Crystal record: HfPd6Ge3Si3 (P-6m2)

This crystal was built from ZrCo6Ge3Si3 (P-6m2; itself made from ZrCo6Ge6 by substitution) by replacing Co by Pd, then replacing Zr by Hf.

How was it computed?
The DFT code relaxed the cell in PBEsol, with the DFT code's soft PAW datasets, plane waves to 420 eV, Gaussian smearing of 0.1 eV. A copy was also relaxed with the machine-learned potential PET-OMat-S.

Computing times, on virtual CPUs of a shared Intel Xeon (Granite Rapids) server
Method | k-points | One run
PBEsol | 7×7×4 | 80 s on 2 CPUs
r2SCAN | 7×7×4 | 2.3 min on 1 CPU
PET-OMat-S | n/a | under 1 s on 1 CPU
One run is the wall time to compute the 13-atom cell from scratch, at fixed geometry with those k-points, plus any analysis of its bands, orbitals and charges, which differs between methods.

A machine-learned potential finds that this structure, once disturbed, distorts and gains at least 110 meV per atom. The density of states is a broadened average over interpolated bands, and can be 20% or more from the value at the Fermi level itself.

Where are the atoms?
The crystal is hexagonal (P-6m2). Its primitive cell in POSCAR format:
HfPd6Ge3Si3
1.0
2.7041 -4.6837 0
2.7041 4.6837 0
0 0 7.9197
Si Pd Ge Hf
3 6 3 1
Direct
0.6667 0.3333 0.5
0 0 0.3434
0 0 0.6566
0.998 0.499 0.7436
0.501 0.002 0.2564
0.501 0.499 0.2564
0.998 0.499 0.2564
0.501 0.002 0.7436
0.501 0.499 0.7436
0.3333 0.6667 0
0.6667 0.3333 0
0.3333 0.6667 0.5
0 0 0

What does the calculation predict?
Property | Method and value
Formation energy (eV/atom) | PBEsol gives −0.413, PET-OMat-S gives −0.340
Volume per atom (Å³) | PBEsol gives 15.43, PET-OMat-S gives 16.16
Density of states within 0.4 eV of E_F (states/eV per atom) | PBEsol gives 0.47

It has no band gap in PBEsol.

What is known of its stability?
At 0 K, PET-OMat-S finds it unstable, with imaginary vibration at the zone centre (down to 109i cm⁻¹).